Tb3VPdC (P21)

The starting structure is that of Mo3FePdN (P213), with Mo replaced by Tb, Fe replaced by V, and N replaced by C.

Method
VASP relaxed the atoms and the lattice in PBE, with PBE PAW potentials (C, V_pv, Pd, Tb_3), a 520 eV cutoff, Gaussian smearing of 0.1 eV and 3×3×3 k-points along the computed cell's own vectors. The spins are collinear and spin–orbit coupling is left out, so no moment has an orbital part. An atom's moment is the part within a sphere round it, so the atoms' moments needn't add up to the cell's. In a test, such moments on V to Ni lay typically 0.2 to 0.4 μB from measured ordered moments. In a test, a search of spin orders like the one below ended with antiparallel spins for three in four known antiferromagnets, and with parallel ones for seven in eight ferromagnets.

Computing times, on virtual CPUs of a shared server
Method | k-points | Work | Runs | Total CPU time
PBE (VASP) | 3×3×3 | 1 cell of 24 atoms, relaxed | 20 | 10 h
A total includes any relaxation, mostly from another method's geometry, and further runs for band edges, spin states, other properties or references, whose cells and meshes can differ.

The relaxed crystal lies within 0.1 Å of the higher symmetry P212121. In a test of crystals so near a higher symmetry, about one in twenty had stopped over 1 meV per atom short of its minimum. The 4f electrons of Tb are frozen in the core, as in Tb³⁺, so no computed moment includes theirs. By Hund's rules the free ion has 9 μB, from spin and orbit together, and a crystal's field can lower that. The PBE formation energy is against the pure elements, each relaxed by the same method, and has no fitted corrections. In a test on known compounds, such values lay typically 0.05 eV per atom from measured enthalpies, and over 0.18 in one case of ten. It doesn't show whether the crystal is stable against other compounds.

Results
Property | Method and value
Net spin moment of the 24-atom cell, without the 4f electrons of Tb | PBE gives 0.01 μB
Formation energy | PBE gives −0.045 eV/atom
Volume | PBE gives 20.94 Å³ per atom

In PBE the state given has antiparallel spins that cancel, and no gap or one of under 0.1 eV. Its spins started with sizes of 2.5 μB on V. The crystal was first relaxed from a start with parallel spins, and two other patterns of signs were then tried at that geometry. The lower lay 449 meV per atom of V below the first state, so it was relaxed in its turn and is the one given. The first had no atom with a moment of 0.1 μB or more, with a net moment of 0.00 μB for this cell. An order that wasn't tried may lie lower. The relaxation kept the symmetry of the atoms and their starting spins. Any distortions of under 0.02 Å were then averaged out. The crystal started in the space group P213 and ended in P21. That change may belong to this one state at 0 K, and need not be seen in a sample.

Structure
The crystal is monoclinic (P21). Its 24-atom cell in POSCAR format:
Tb3VPdC
1.0
8.149 0.006 0
0.006 8.0528 0
0 0 7.6601
C V Pd Tb
4 4 4 12
Direct
0.8751 0.1288 0.6226
0.6249 0.8712 0.1226
0.1254 0.629 0.8788
0.3746 0.371 0.3788
0.1708 0.83 0.3127
0.3292 0.17 0.8127
0.8279 0.3303 0.1858
0.6721 0.6697 0.6858
0.5844 0.4196 0.9254
0.416 0.919 0.5748
0.9156 0.5804 0.4254
0.084 0.081 0.0748
0.7805 0.9401 0.3982
0.7195 0.0599 0.8982
0.2209 0.4395 0.1012
0.2791 0.5605 0.6012
0.9454 0.3909 0.7854
0.0554 0.8925 0.7158
0.4446 0.1075 0.2158
0.5546 0.6091 0.2854
0.3878 0.7966 0.9407
0.8865 0.7023 0.0586
0.1122 0.2034 0.4407
0.6135 0.2977 0.5586

Spin moments in μB, without the 4f electrons of Tb, in the same order of atoms:
PBE: 0.02 0.02 −0.02 −0.02 2.59 2.59 −2.59 −2.59 −0.02 0.02 −0.02 0.02 −0.06 −0.06 0.06 0.06 −0.06 0.06 0.06 −0.06 0.00 0.00 0.00 0.00